Monoclinic Sc4Pb5Ge3 from first principles

This crystal was derived from ScGe2 (Cmcm) by replacing 62.5% of the Ge by Pb in an ordered pattern.

Method
We optimised the atoms and lattice with plane-wave PBEsol, keeping the symmetry. For comparison we relaxed it with the hybrid HSE06 and the machine-learned potential PET-MAD-S 1.6.

Computing times, on virtual CPUs of a shared AMD EPYC server
Method | k-points | One run
PBEsol | 6×6×4 | 2.2 min on 1 CPU
r2SCAN | 6×6×4 | 1.8 min on 1 CPU
HSE06 | 6×6×4 | 1.9 min on 8 CPUs
PET-MAD-S 1.6 | n/a | under 1 s on 1 CPU
One run is the wall time to compute the 12-atom cell from scratch, at fixed geometry with those k-points, plus any analysis of its bands, orbitals and charges, which differs between methods.

HSE06 tends to make a metal's bands too wide and its moments too large, so a GGA is often nearer to measurement. The density of states is a broadened average over interpolated bands, and can be 20% or more from the value at the Fermi level itself.

Structure
data_Sc4Pb5Ge3
_symmetry_space_group_name_H-M 'Cm'
_symmetry_Int_Tables_number 8
_cell_length_a 8.349
_cell_length_b 8.36
_cell_length_c 8.015
_cell_angle_alpha 90
_cell_angle_beta 105.13
_cell_angle_gamma 90
loop_
_atom_site_label
_atom_site_fract_x
_atom_site_fract_y
_atom_site_fract_z
Sc1 0.3246 0.2462 0.8005
Sc2 0.4243 0 0.2092
Sc3 0.9282 0 0.1812
Pb1 0.161 0.2516 0.136
Pb2 0.5886 0 0.8464
Ge1 0.0963 0 0.8788
Pb3 0.4984 0.2802 0.5035
Ge2 0.2741 0 0.4992
Ge3 0.7207 0 0.5054

Properties
Formation energy (eV/atom): PBEsol gives −0.344, HSE06 gives −0.318, PET-MAD-S 1.6 gives −0.333
Volume per atom (Å³): PBEsol gives 22.50, HSE06 gives 23.12, PET-MAD-S 1.6 gives 23.30
Bulk modulus (GPa): PBEsol gives 68, PET-MAD-S 1.6 gives 64
Density of states within 0.4 eV of E_F (states/eV per atom): PBEsol gives 0.54, HSE06 gives 0.43

It has no band gap in PBEsol. It has none in HSE06 either.

Stability
At 0 K, PBEsol finds no imaginary vibration at the zone centre. Its PBEsol energy of mixing from ScGe2 and ScPb2 in the Cmcm structure is +83 meV/atom.